Relaxed structures: Bi2WO6

In Bi2WO6, one W atom in 4 was replaced by Ti or Mo. All runs used one cell of 36 atoms, in which the atoms and the lattice relaxed.

Bi2WO6 (Aea2), relaxed in r2SCAN+rVV10:
{"group": "Aea2", "cell": {"a": 5.473, "b": 16.37, "c": 5.473}, "sites": [["Bi", "8b", 0.0224, 0.3273, 0.5032], ["O", "8b", 0.0733, 0.3912, 0.1001], ["O", "8b", 0.2378, 0.2496, 0.7846], ["O", "8b", 0.2453, 0.0198, 0.3184], ["W", "4a", 0, 0, 0.5284]]}

Ti substituting for W in Bi2WO6 (Aea2), 1 in 4, relaxed in HSE06:
36
Lattice="-5.7411 -0.2105 -5.8047 5.2818 -0.0133 -5.3487 -0.2692 -8.297 -2.9621" pbc="T T T"
O 0.894 -8.179 -12.253
Bi -0.853 -2.959 -11.426
O -0.982 -6.752 -10.827
O -2.014 -4.31 -9.958
O 0.754 -4.245 -9.789
O -1.531 -0.764 -9.368
O 1.082 -7.722 -9.195
Bi -0.889 -5.834 -8.917
Bi -3.499 -2.97 -8.784
O -2.99 -6.777 -8.709
Bi 1.995 -3.334 -8.366
Ti -0.412 -0.271 -8.152
W 2.36 -8.216 -8.115
O 0.552 -1.993 -7.69
O 2.934 -6.557 -7.561
O -4.727 -4.279 -7.068
O 0.916 -4.474 -6.946
O -1.963 -4.046 -6.948
O 3.482 -3.789 -6.916
O -1.514 -7.868 -6.751
O 1.235 -8.062 -6.454
O -4.192 -0.748 -6.497
O -1.432 -0.767 -6.447
O 3.997 -0.166 -6.38
Bi -3.259 -5.351 -5.878
Bi -0.5 -2.876 -5.868
W -0.327 -8.234 -5.523
Bi 2.172 -5.512 -5.49
W -2.989 -0.266 -5.33
O 2.281 -1.744 -4.99
O 0.051 -6.547 -4.774
O -2.55 -1.946 -4.428
O -1.919 -4.531 -4.125
O 0.995 -4.119 -4.068
Bi -0.372 -5.431 -2.86
O 0.048 -1.764 -2.538

Ti substituting for W in Bi2WO6 (Aea2), 1 in 4, relaxed in PBEsol:
36
Lattice="-5.5259 -0.1491 -5.562 5.3218 0.005 -5.3607 -0.171 -8.1812 -2.8416" pbc="T T T"
O 1.111 -7.912 -12.032
Bi -0.423 -2.819 -10.996
O -0.804 -6.511 -10.587
O -1.701 -4.126 -9.613
O 0.97 -4.197 -9.522
O -1.373 -0.704 -9.221
O 1.183 -7.627 -9.119
O -2.808 -6.504 -8.44
Bi -0.556 -5.611 -8.443
Bi -3.181 -2.826 -8.393
Bi 2.236 -3.161 -8.166
W 2.486 -8.138 -8.015
Ti -0.206 -0.126 -7.994
O 3.073 -6.438 -7.547
O 0.694 -1.871 -7.549
O 1.102 -4.353 -6.784
O -1.601 -4.189 -6.787
O -4.327 -4.112 -6.743
O 3.692 -3.782 -6.706
O -1.427 -7.761 -6.603
O 1.33 -7.841 -6.356
O -4.1 -0.595 -6.414
O 3.954 -0.344 -6.433
O -1.347 -0.601 -6.346
Bi -2.958 -5.375 -5.584
Bi -0.163 -2.86 -5.586
W -0.184 -8.146 -5.371
Bi 2.491 -5.478 -5.338
W -2.825 -0.153 -5.226
O 2.128 -1.751 -4.932
O -0.037 -6.461 -4.6
O -2.525 -1.873 -4.395
O -1.695 -4.352 -3.964
O 1.107 -4.073 -3.969
Bi -0.188 -5.389 -2.658
O 0.098 -1.813 -2.607

Ti substituting for W in Bi2WO6 (Aea2), 1 in 4, relaxed in r2SCAN+rVV10:
36
Lattice="-5.4622 -0.1129 -5.4928 5.3315 0.0126 -5.365 -0.1311 -8.1509 -2.7923" pbc="T T T"
O 1.264 -7.799 -11.882
Ti -0.234 -8.204 -10.764
Bi -0.283 -2.794 -10.846
O -0.687 -6.413 -10.492
O -1.586 -4.067 -9.473
O 1.075 -4.187 -9.404
O -1.258 -0.587 -9.249
O 1.134 -7.682 -8.99
O -2.736 -6.435 -8.342
Bi -0.44 -5.554 -8.313
Bi -3.078 -2.788 -8.273
Bi 2.321 -3.085 -8.09
W 2.544 -8.122 -7.987
O 3.062 -6.383 -7.597
O 0.71 -1.86 -7.554
O 1.182 -4.267 -6.7
O -1.507 -4.168 -6.682
O -1.302 -7.789 -6.636
O -4.212 -4.066 -6.622
O 3.755 -3.759 -6.63
O 3.857 -0.361 -6.536
O -1.418 -0.58 -6.395
O -4.164 -0.493 -6.305
O 1.426 -7.816 -6.246
Bi -2.853 -5.343 -5.469
Bi -0.082 -2.82 -5.514
W -0.12 -8.13 -5.34
Bi 2.572 -5.439 -5.306
W -2.79 -0.114 -5.209
O 2.177 -1.771 -4.893
O -0.117 -6.419 -4.596
O -2.592 -1.86 -4.392
O -1.61 -4.253 -3.878
O 1.163 -4.068 -3.917
Bi -0.145 -5.385 -2.64
O 0.113 -1.822 -2.606

Mo substituting for W in Bi2WO6 (Aea2), 1 in 4, relaxed in HSE06:
36
Lattice="-5.5107 -0.0036 -5.5625 5.511 0.0019 -5.5628 -0.0042 -8.3082 -2.7826" pbc="T T T"
O 1.301 -7.918 -12.079
Bi 0.149 -2.894 -11.217
O -0.483 -6.604 -10.495
O -1.495 -4.192 -9.576
O 1.254 -4.125 -9.575
O -4.091 -7.953 -9.292
O 1.456 -7.911 -9.294
O -1.317 -0.394 -9.287
Bi -0.159 -5.418 -8.424
Bi -2.912 -2.893 -8.436
Bi 2.601 -2.889 -8.442
W 2.753 -8.304 -8.165
Mo -0.002 -0.001 -8.192
O -2.302 -6.564 -7.733
O 3.228 -6.565 -7.701
O 0.478 -1.708 -7.714
O -1.259 -4.183 -6.8
O 4.254 -4.192 -6.791
O -4.012 -4.123 -6.795
O 1.487 -4.124 -6.797
O 1.32 -7.952 -6.512
O -1.45 -0.399 -6.5
O 4.098 -0.356 -6.501
Bi -2.6 -5.419 -5.659
Bi 2.904 -5.42 -5.657
Bi 0.16 -2.885 -5.647
W -2.754 -0.006 -5.38
O 2.295 -1.746 -4.957
O -0.454 -6.555 -4.947
O -3.231 -1.744 -4.916
O -1.498 -4.185 -4.017
O 1.255 -4.117 -4.015
O -1.332 -0.357 -3.719
Bi -0.157 -5.421 -2.877
W 0.001 -0.001 -2.592
O 0.453 -1.752 -2.166

Mo substituting for W in Bi2WO6 (Aea2), 1 in 4, relaxed in PBEsol:
36
Lattice="-5.4866 -0.0027 -5.4928 5.4874 0.0018 -5.4936 -0.0033 -8.2228 -2.7473" pbc="T T T"
O 1.322 -7.839 -11.973
Bi 0.125 -2.847 -10.988
O -0.472 -6.49 -10.397
O -1.429 -4.099 -9.456
O 1.31 -4.133 -9.454
O -4.09 -7.873 -9.221
O 1.423 -7.834 -9.225
O -1.331 -0.385 -9.221
Bi -0.132 -5.382 -8.235
Bi -2.874 -2.846 -8.244
Bi 2.617 -2.845 -8.245
W 2.737 -8.218 -8.075
Mo -0.001 0 -8.099
O -2.3 -6.456 -7.673
O 0.466 -1.735 -7.652
O 3.202 -6.458 -7.641
O -4.054 -4.13 -6.708
O -1.313 -4.09 -6.712
O 1.424 -4.127 -6.71
O 4.176 -4.098 -6.706
O 1.336 -7.873 -6.477
O -1.421 -0.391 -6.471
O 4.094 -0.35 -6.471
Bi -2.613 -5.379 -5.498
Bi 2.865 -5.378 -5.497
Bi 0.131 -2.838 -5.491
W -2.738 -0.006 -5.324
O -0.441 -6.448 -4.92
O -3.205 -1.765 -4.891
O 2.295 -1.768 -4.93
O -1.433 -4.094 -3.962
O 1.309 -4.124 -3.963
O -1.343 -0.35 -3.723
Bi -0.129 -5.381 -2.751
W 0.002 0 -2.57
O 0.441 -1.774 -2.174

Mo substituting for W in Bi2WO6 (Aea2), 1 in 4, relaxed in r2SCAN:
36
Lattice="-5.5124 -0.0031 -5.5329 5.5126 0.0006 -5.533 -0.0029 -8.2496 -2.7683" pbc="T T T"
O 1.317 -7.879 -12.052
Bi 0.133 -2.863 -11.101
O -0.456 -6.517 -10.47
O -1.465 -4.137 -9.511
O 1.286 -4.122 -9.51
O -4.096 -7.914 -9.279
O 1.442 -7.874 -9.281
O -1.34 -0.375 -9.267
Bi -0.142 -5.394 -8.326
Bi -2.896 -2.861 -8.336
Bi 2.62 -2.858 -8.341
Mo -0.003 -0.001 -8.163
W 2.751 -8.246 -8.139
O -2.327 -6.484 -7.722
O 3.2 -6.487 -7.69
O 0.452 -1.737 -7.705
O -4.043 -4.118 -6.744
O -1.29 -4.129 -6.748
O 1.459 -4.118 -6.746
O 4.225 -4.139 -6.74
O 1.331 -7.913 -6.513
O -1.428 -0.379 -6.494
O 4.111 -0.338 -6.495
Bi -2.617 -5.392 -5.572
Bi 2.887 -5.393 -5.571
Bi 0.143 -2.852 -5.564
W -2.751 -0.006 -5.368
O 2.321 -1.768 -4.962
O -0.425 -6.477 -4.95
O -3.203 -1.765 -4.921
O -1.469 -4.133 -3.979
O 1.286 -4.113 -3.978
O -1.349 -0.338 -3.728
Bi -0.139 -5.394 -2.805
W 0 -0.001 -2.593
O 0.425 -1.773 -2.185

Mo substituting for W in Bi2WO6 (Aea2), 1 in 4, relaxed in r2SCAN+rVV10:
36
Lattice="-5.4887 -0.0025 -5.4856 5.4894 0.0007 -5.4863 -0.0024 -8.1523 -2.7443" pbc="T T T"
O 1.327 -7.8 -11.976
Bi 0.12 -2.818 -10.959
O -0.429 -6.409 -10.41
O -1.437 -4.07 -9.411
O 1.303 -4.091 -9.41
O -4.089 -7.833 -9.228
O 1.421 -7.795 -9.23
O -1.343 -0.356 -9.22
Bi -0.127 -5.341 -8.208
Bi -2.869 -2.817 -8.218
Bi 2.624 -2.814 -8.222
W 2.738 -8.149 -8.085
Mo -0.001 -0.001 -8.109
O -2.339 -6.378 -7.685
O 3.161 -6.38 -7.653
O 0.426 -1.747 -7.667
O -4.047 -4.086 -6.667
O -1.306 -4.062 -6.672
O 1.432 -4.085 -6.67
O 4.186 -4.073 -6.664
O 1.338 -7.833 -6.485
O -1.41 -0.359 -6.471
O 4.101 -0.32 -6.472
Bi -2.619 -5.338 -5.477
Bi 2.861 -5.339 -5.476
Bi 0.128 -2.808 -5.469
W -2.738 -0.005 -5.338
O -0.398 -6.37 -4.936
O -3.163 -1.774 -4.908
O 2.335 -1.777 -4.948
O -1.441 -4.068 -3.926
O 1.302 -4.082 -3.925
O -1.351 -0.321 -3.728
Bi -0.124 -5.341 -2.733
W 0.001 -0.001 -2.587
O 0.399 -1.781 -2.193
